Crystal record: GaAsO4 (I41/amd)

GaAsO4 was modelled from InAsO4 (I41/amd) by replacing In by Ga.

Structure relaxed by r2SCAN in our DFT code. Also run on that structure: the hybrid HSE06 (our DFT code). Relaxed separately: PBEsol (our DFT code).

Computing times, on virtual CPUs of a shared AMD EPYC server
Method | k-points | One run
r2SCAN (our DFT code) | 5×5×5 | 23 s on 1 CPU
PBEsol (our DFT code) | 5×5×5 | 21 s on 1 CPU
r2SCAN+D4 (our DFT code) | 5×5×5 | 75 s on 1 CPU
MS0 (VASP) | 5×5×5 | not given
DD-RSH-CAM (VASP) | 3×3×3 | not given
HSE06 (our DFT code) | 3×3×3 | 49 s on 1 CPU
RPA@r2SCAN (VASP) | n/a | not given
HSE06+BSE (VASP) | 5×5×5 | not given
One run is the wall time to compute the 12-atom cell from scratch, at fixed geometry with those k-points, plus any analysis of its bands, orbitals and charges, which differs between methods. One run of DD-RSH-CAM (VASP) leaves out the run for its permittivity. Semilocal runs correct the energies, forces and stresses of HSE06 (our DFT code) for a coarse k-mesh, and a single run's time leaves them out. The time of a method with +BSE in its name includes its semilocal bands and screening, but not the run whose gap it borrows. The RPA's time for a cell covers about twenty starts of its program, on the primitive cell and several k-meshes, which count as one run.

The HSE06 k-mesh is coarse, which can put its gap about 0.05 eV off.

The crystal is tetragonal (I41/amd). Its primitive cell in extended XYZ format, in Å:
12
Lattice="-3.1564 3.1564 3.1166 3.1564 -3.1564 3.1166 3.1564 3.1564 -3.1166" pbc="T T T"
O 3.156 1.916 -1.145
O 3.156 1.241 2.703
O 4.397 0 0.413
O 1.916 3.156 1.145
O 0 1.241 1.972
O 3.156 -1.241 2.703
O 1.916 0 0.413
O 1.241 0 4.262
As 0 0 3.117
As 3.156 0 1.558
Ga 0 3.156 1.558
Ga 0 0 0

Property | r2SCAN | HSE06 | PBEsol
Band gap (eV) | 2.50 | 3.73 | 1.65
Formation energy (eV/atom) | −1.461 | n/a | −1.355
Volume per atom (Å³) | 10.35 | n/a | 10.44
Mean static permittivity | n/a | n/a | 54.4
Harmonic-mean electron mass (m_e) | 0.238 | 0.251 | 0.205

In r2SCAN the gap is direct; the valence edge is mainly O p; the conduction edge is mainly Ga s, O s and As s. In VASP, PBEsol gives a band gap of 1.49 eV (while in our DFT code it gives 1.65 eV). The hybrid DD-RSH-CAM in the program VASP disagrees on the band gap, giving 5.40 eV. Excitons were added by the Bethe-Salpeter equation (HSE06+BSE, in VASP), on r2SCAN bands moved rigidly to the gap of HSE06. The equation's k-mesh and limited bands can put its refractive index 5% off, or 10% near the absorption edge. HSE06's gap is often 1 to 3 eV too narrow in a wide-gap crystal, and about 1 eV in a thin film, which puts the excitons too low by as much, and an index up to 15% too high. In HSE06+BSE, the mean refractive index at 589 nm is 2.04.

A sample of this composition has been made, with a cell that fits P3121 (quoted by Labéguerie et al., 2010).

At 0 K, r2SCAN finds it unstable, with imaginary vibration at the zone centre (down to 53i cm⁻¹), though PBEsol in the program VASP finds no imaginary vibration at the zone centre. The RPA's numerical error is about 5 meV per atom in a crystal with a clear gap and 15 in one without, or at times three times that, so it doesn't resolve smaller differences. In RPA@r2SCAN (VASP), at the r2SCAN geometry, this crystal's formation energy from the elements is −1.557 eV/atom.